Crystal record: Ca3CoC4 (C2/m)

The starting structure is a calculated one from the Open Quantum Materials Database.

We optimised the atoms and lattice with plane-wave r2SCAN in our DFT code, keeping the symmetry. For comparison we relaxed it with the hybrid HSE06 (our DFT code), PBEsol (our DFT code) and the machine-learned potential PET-OMat-S.

Computing times, on virtual CPUs of a shared AMD EPYC server
Method | k-points | One run
r2SCAN (our DFT code) | 10×8×10 | 2.2 min on 1 CPU
PBEsol (our DFT code) | 10×8×10 | 78 s on 1 CPU
r2SCAN (our DFT code, second run) | 10×8×10 | 80 s on 1 CPU
mBEEF (VASP) | 10×8×10 | not given
HSE06 (our DFT code) | 8×7×8 | 68 s on 6 CPUs
PET-OMat-S | n/a | under 1 s on 1 CPU
PBEsol+DMFT (w2dynamics) | 10×8×10 | not given
One run is the wall time to compute the 8-atom cell from scratch, at fixed geometry with those k-points, plus any analysis of its bands, orbitals and charges, which differs between methods. DMFT's k-points and times are for primitive cells, which can have fewer atoms, and one run covers its bands and all the iterations of its loop.

The properties listed below are for a state with no moment on Co. The formation energy's elemental references include diamond-cubic C. HSE06 tends to make a metal's bands too wide and its moments too large, so a GGA is often nearer to measurement. The density of states is a broadened average over interpolated bands, and can be 20% or more from the value at the Fermi level itself.

The crystal is monoclinic (C2/m). Its primitive cell in POSCAR format:
Ca3CoC4
1.0
-3.5873 0 0
0 -4.6135 0.0185
1.7937 1.8115 7.3762
C Ca Co
4 3 1
Direct
0.343 0.8241 0.686
0.657 0.1759 0.314
0.405 0.6713 0.8101
0.595 0.3287 0.1899
0 0 0
0.1702 0.7091 0.3403
0.8298 0.2909 0.6597
0.5 0.5 0

At 0 K, r2SCAN finds no imaginary vibration at the zone centre.

Formation energy (eV/atom): r2SCAN gives −0.199, HSE06 gives −0.006, PBEsol gives −0.087, PET-OMat-S gives −0.143
Volume per atom (Å³): r2SCAN gives 15.27, HSE06 gives 15.34, PBEsol gives 14.86, PET-OMat-S gives 15.46
Bulk modulus (GPa): HSE06 gives 71, PBEsol gives 76, PET-OMat-S gives 70
Density of states at E_F (states/eV per atom): r2SCAN gives 0.30, HSE06 gives 0.21, PBEsol gives 0.31
Shear modulus (GPa): HSE06 gives 28, PBEsol gives 34, PET-OMat-S gives 29
Debye temperature from elasticity (K): HSE06 gives 403, PBEsol gives 442, PET-OMat-S gives 414

It has no band gap in r2SCAN. It has none in HSE06 either. Dynamical mean-field theory (PBEsol+DMFT in w2dynamics; U = 7.3 eV and J = 0.88 eV on Co d) describes the paramagnet at 600 K. Such results depend on U and J. The paramagnet is a Fermi liquid. It has a mass enhancement of 1.8 and no large unscreened d moment.